Orthorhombic Y2Pd8GaAl from first principles

This crystal was modelled from Y2Ni8GaAl (Cmmm; itself made from LaNi4Al by substitution) by replacing Ni by Pd.

PBEsol: plane-wave DFT, gave the structure
PET-OMat-S: machine-learned potential, relaxed for itself

Computing times, on virtual CPUs of a shared Intel Xeon (Granite Rapids) server
Method | k-points | One run
PBEsol | 7×7×4 | 2.6 min on 1 CPU
r2SCAN | 7×7×4 | 3.6 min on 1 CPU
PET-OMat-S | n/a | under 1 s on 1 CPU
One run is the wall time to compute the 12-atom cell from scratch, at fixed geometry with those k-points, plus any analysis of its bands, orbitals and charges, which differs between methods.

The density of states is a broadened average over interpolated bands, and can be 20% or more from the value at the Fermi level itself.

The crystal is orthorhombic (Cmmm). Its primitive cell in POSCAR format:
Y2Pd8GaAl
1.0
0 -2.7157 -4.2611
0 -2.7157 4.2611
-8.8224 0 0
Al Pd Ga Y
1 8 1 2
Direct
0 0 0.5
0.1613 0.8387 0.2508
0.8387 0.1613 0.2508
0 0.5 0.5
0.5 0 0.5
0.1613 0.8387 0.7492
0.8387 0.1613 0.7492
0 0.5 0
0.5 0 0
0 0 0
0.5 0.5 0.2497
0.5 0.5 0.7503

Formation energy (eV/atom): PBEsol gives −0.806, PET-OMat-S gives −0.805
Volume per atom (Å³): PBEsol gives 17.02, PET-OMat-S gives 17.77
Bulk modulus (GPa): PET-OMat-S gives 127
Density of states within 0.4 eV of E_F (states/eV per atom): PBEsol gives 0.37

It has no band gap in PBEsol.

At 0 K, PET-OMat-S finds no imaginary vibration in a supercell of 48 atoms.